Relaxed structures: TaAsTe

Films of TaAsTe with (001) faces were cut to different thicknesses. Each has the bulk's composition, and bare surfaces. Indices refer to the conventional cell of the ordered crystal (Immm). The in-plane lattice was held at the bulk's, and all atoms relaxed.

The (001) surface of TaAsTe (Immm), 6.4 Å film, relaxed in r2SCAN:
6
Lattice="5.3893 0 0 0 3.6598 0 0 0 18.3894" pbc="T T F"
Te 2.695 0 6.464
Ta 0 0 7.863
As 1.39 1.83 9.195
As 3.999 1.83 9.195
Ta 0 0 10.526
Te 2.695 0 11.925

The (001) surface of TaAsTe (Immm), 6.4 Å film, relaxed in PBEsol:
6
Lattice="5.3376 0 0 0 3.5699 0 0 0 18.3894" pbc="T T F"
Te 2.669 0 6.51
Ta 0 0 7.849
As 1.399 1.785 9.195
As 3.939 1.785 9.195
Ta 0 0 10.54
Te 2.669 0 11.88

The (001) surface of TaAsTe (Immm), 12.9 Å film, relaxed in r2SCAN:
12
Lattice="5.3893 0 0 0 3.6598 0 0 0 24.8364" pbc="T T F"
Te 2.695 0 6.479
Ta 0 0 7.854
As 1.36 1.83 9.185
As 4.029 1.83 9.185
Ta 0 0 10.688
Te 2.695 0 11.896
Te 0 1.83 12.94
Ta 2.695 1.83 14.149
As 1.335 0 15.651
As 4.055 0 15.651
Ta 2.695 1.83 16.983
Te 0 1.83 18.357

The (001) surface of TaAsTe (Immm), 12.9 Å film, relaxed in PBEsol:
12
Lattice="5.3376 0 0 0 3.5699 0 0 0 24.8364" pbc="T T F"
Te 2.669 0 6.545
Ta 0 0 7.83
As 1.362 1.785 9.198
As 3.976 1.785 9.198
Ta 0 0 10.71
Te 2.669 0 11.882
Te 0 1.785 12.955
Ta 2.669 1.785 14.127
As 1.307 0 15.639
As 4.031 0 15.639
Ta 2.669 1.785 17.006
Te 0 1.785 18.291

The (001) surface of TaAsTe (Immm), 19.3 Å film, relaxed in r2SCAN:
18
Lattice="5.3893 0 0 0 3.6598 0 0 0 31.2835" pbc="T T F"
Te 2.695 0 6.456
Ta 0 0 7.855
As 1.367 1.83 9.178
As 4.022 1.83 9.178
Ta 0 0 10.66
Te 2.695 0 11.905
Te 0 1.83 12.925
Ta 2.695 1.83 14.177
As 1.352 0 15.642
As 4.037 0 15.642
Ta 2.695 1.83 17.107
Te 0 1.83 18.358
Te 2.695 0 19.379
Ta 0 0 20.624
As 1.367 1.83 22.106
As 4.022 1.83 22.106
Ta 0 0 23.428
Te 2.695 0 24.827

The (001) surface of TaAsTe (Immm), 19.3 Å film, relaxed in PBEsol:
18
Lattice="5.3376 0 0 0 3.5699 0 0 0 31.2835" pbc="T T F"
Te 2.669 0 6.529
Ta 0 0 7.83
As 1.369 1.785 9.192
As 3.969 1.785 9.192
Ta 0 0 10.687
Te 2.669 0 11.892
Te 0 1.785 12.943
Ta 2.669 1.785 14.183
As 1.313 0 15.642
As 4.025 0 15.642
Ta 2.669 1.785 17.101
Te 0 1.785 18.34
Te 2.669 0 19.392
Ta 0 0 20.596
As 1.369 1.785 22.091
As 3.969 1.785 22.091
Ta 0 0 23.453
Te 2.669 0 24.755
